Relaxed structures: MgZr3

In MgZr3, every Mg atom was replaced by Li or Zn. Each began in the structure of MgZr3, and the atoms and the lattice relaxed within its symmetry.

MgZr3 (Cmcm), relaxed in optB88-vdW (VASP):
{"group": "Cmcm", "cell": {"a": 6.532, "b": 10.915, "c": 5.075}, "sites": [["Mg", "4c", 0, 0.0875, 0.75], ["Zr", "4c", 0, 0.4141, 0.25], ["Zr", "8g", 0.2428, 0.338, 0.75]]}

MgZr3 (Cmcm), relaxed in GAM (VASP):
{"group": "Cmcm", "cell": {"a": 6.681, "b": 10.842, "c": 5.108}, "sites": [["Mg", "4c", 0, 0.0937, 0.75], ["Zr", "4c", 0, 0.4103, 0.25], ["Zr", "8g", 0.2449, 0.344, 0.75]]}

MgZr3 (Cmcm), relaxed in r2SCAN (our DFT code):
{"group": "Cmcm", "cell": {"a": 6.723, "b": 10.819, "c": 5.049}, "sites": [["Mg", "4c", 0, 0.0936, 0.75], ["Zr", "4c", 0, 0.41, 0.25], ["Zr", "8g", 0.242, 0.3442, 0.75]]}

MgZr3 (Cmcm), relaxed in HSE06 (our DFT code):
{"group": "Cmcm", "cell": {"a": 6.709, "b": 10.883, "c": 5.034}, "sites": [["Mg", "4c", 0, 0.0931, 0.75], ["Zr", "4c", 0, 0.4122, 0.25], ["Zr", "8g", 0.2415, 0.3429, 0.75]]}

LiZr3 (Cmcm), relaxed in optB88-vdW (VASP):
{"group": "Cmcm", "cell": {"a": 6.484, "b": 10.587, "c": 5.032}, "sites": [["Li", "4c", 0, 0.0953, 0.75], ["Zr", "4c", 0, 0.4089, 0.25], ["Zr", "8g", 0.2439, 0.3443, 0.75]]}

LiZr3 (Cmcm), relaxed in GAM (VASP):
{"group": "Cmcm", "cell": {"a": 6.697, "b": 10.503, "c": 5.019}, "sites": [["Li", "4c", 0, 0.1063, 0.75], ["Zr", "4c", 0, 0.4073, 0.25], ["Zr", "8g", 0.2496, 0.3526, 0.75]]}

LiZr3 (Cmcm), relaxed in r2SCAN (our DFT code):
{"group": "Cmcm", "cell": {"a": 6.561, "b": 10.699, "c": 5.004}, "sites": [["Li", "4c", 0, 0.0974, 0.75], ["Zr", "4c", 0, 0.4101, 0.25], ["Zr", "8g", 0.2429, 0.345, 0.75]]}

LiZr3 (Cmcm), relaxed in HSE06 (our DFT code):
{"group": "Cmcm", "cell": {"a": 6.503, "b": 10.877, "c": 4.98}, "sites": [["Li", "4c", 0, 0.0967, 0.75], ["Zr", "4c", 0, 0.4124, 0.25], ["Zr", "8g", 0.2426, 0.3437, 0.75]]}

ZnZr3 (Cmcm), unstable to distortion according to a learned potential, relaxed in optB88-vdW (VASP):
{"group": "Cmcm", "cell": {"a": 6.777, "b": 9.87, "c": 4.963}, "sites": [["Zn", "4c", 0, 0.1585, 0.75], ["Zr", "4c", 0, 0.3903, 0.25], ["Zr", "8g", 0.2199, 0.1097, 0.25]]}

ZnZr3 (Cmcm), held on the lattice of MgZr3, relaxed in PBEsol (our DFT code):
{"group": "Cmcm", "cell": {"a": 6.492, "b": 10.805, "c": 5.035}, "sites": [["Zn", "4c", 0, 0.1678, 0.75], ["Zr", "4c", 0, 0.3328, 0.25], ["Zr", "8g", 0.2389, 0.0875, 0.25]]}

ZnZr3 (Cmcm), held on the lattice of MgZr3, relaxed in optB88-vdW (VASP):
{"group": "Cmcm", "cell": {"a": 6.532, "b": 10.915, "c": 5.075}, "sites": [["Zn", "4c", 0, 0.1679, 0.75], ["Zr", "4c", 0, 0.3326, 0.25], ["Zr", "8g", 0.2399, 0.0867, 0.25]]}

ZnZr3 (Cmcm), held on the lattice of MgZr3, relaxed in GAM (VASP):
{"group": "Cmcm", "cell": {"a": 6.679, "b": 10.843, "c": 5.108}, "sites": [["Zn", "4c", 0, 0.1674, 0.75], ["Zr", "4c", 0, 0.3379, 0.25], ["Zr", "8g", 0.2378, 0.0891, 0.25]]}

ZnZr3 (Cmcm), held on the lattice of MgZr3, relaxed in r2SCAN (our DFT code):
{"group": "Cmcm", "cell": {"a": 6.719, "b": 10.826, "c": 5.049}, "sites": [["Zn", "4c", 0, 0.1693, 0.75], ["Zr", "4c", 0, 0.3357, 0.25], ["Zr", "8g", 0.234, 0.0886, 0.25]]}

ZnZr3 (Cmcm), held on the lattice of MgZr3, relaxed in HSE06 (our DFT code):
{"group": "Cmcm", "cell": {"a": 6.708, "b": 10.884, "c": 5.034}, "sites": [["Zn", "4c", 0, 0.1693, 0.75], ["Zr", "4c", 0, 0.3344, 0.25], ["Zr", "8g", 0.2339, 0.0873, 0.25]]}
